Crystal record: LaCo3Ni2 (Cmmm)

LaCo3Ni2 was derived from LaNi5 (P6/mmm) by replacing 60% of the Ni by Co in an ordered pattern.

Method
VASP relaxed the cell in PBEsol, with PBE PAW potentials (Co, Ni, La), a 450 eV cutoff, Gaussian smearing of 0.1 eV. That geometry also served for r2SCAN (VASP). A copy was also relaxed with the machine-learned potential MACE-MPA-0.

Computing times, on virtual CPUs of a shared server
Method | k-points | One run
PBEsol (VASP) | 8×8×9 | 1.9 min on 4 CPUs
r2SCAN (VASP) | 8×8×9 | 20 min on 4 CPUs
MACE-MPA-0 | n/a | under 1 s on 1 CPU
One run is the wall time to compute the 6-atom cell from scratch, at fixed geometry with those k-points, plus any analysis of its bands, orbitals and charges, which differs between methods.

A machine-learned potential finds that this structure, once disturbed, distorts and gains at least 9 meV per atom. The density of states is a broadened average over interpolated bands, and can be 20% or more from the value at the Fermi level itself. The spins were started parallel, and another order may lie lower.

Structure
The crystal is orthorhombic (Cmmm). Its primitive cell in JSON:
{"lattice_angstrom": [[4.9012, -0.0572, 0.0], [-2.5001, 4.3304, 0.0], [0.0, 0.0, 3.9105]], "species": ["Co", "Co", "Co", "Ni", "Ni", "La"], "fractional": [[0.0, 0.5, 0.5], [0.312, 0.656, 0.0], [0.688, 0.344, 0.0], [0.5, 0.0, 0.5], [0.5, 0.5, 0.5], [0.0, 0.0, 0.0]]}

Properties
Property | PBEsol | MACE-MPA-0 | r2SCAN
Formation energy (eV/atom) | −0.080 | −0.098 | n/a
Spin moment per atom (μB) | 0.78 | n/a | 0.85
Volume per atom (Å³) | 13.74 | 14.52 | n/a
Bulk modulus (GPa) | n/a | 126 | n/a
Density of states within 0.4 eV of E_F (states/eV per atom) | 1.34 | n/a | 0.92

It has no band gap in PBEsol, and the states at the Fermi level are mainly Co d and Ni d.

Stability
At 0 K, MACE-MPA-0 finds it unstable, with imaginary vibration in a supercell of 48 atoms (down to 41i cm⁻¹).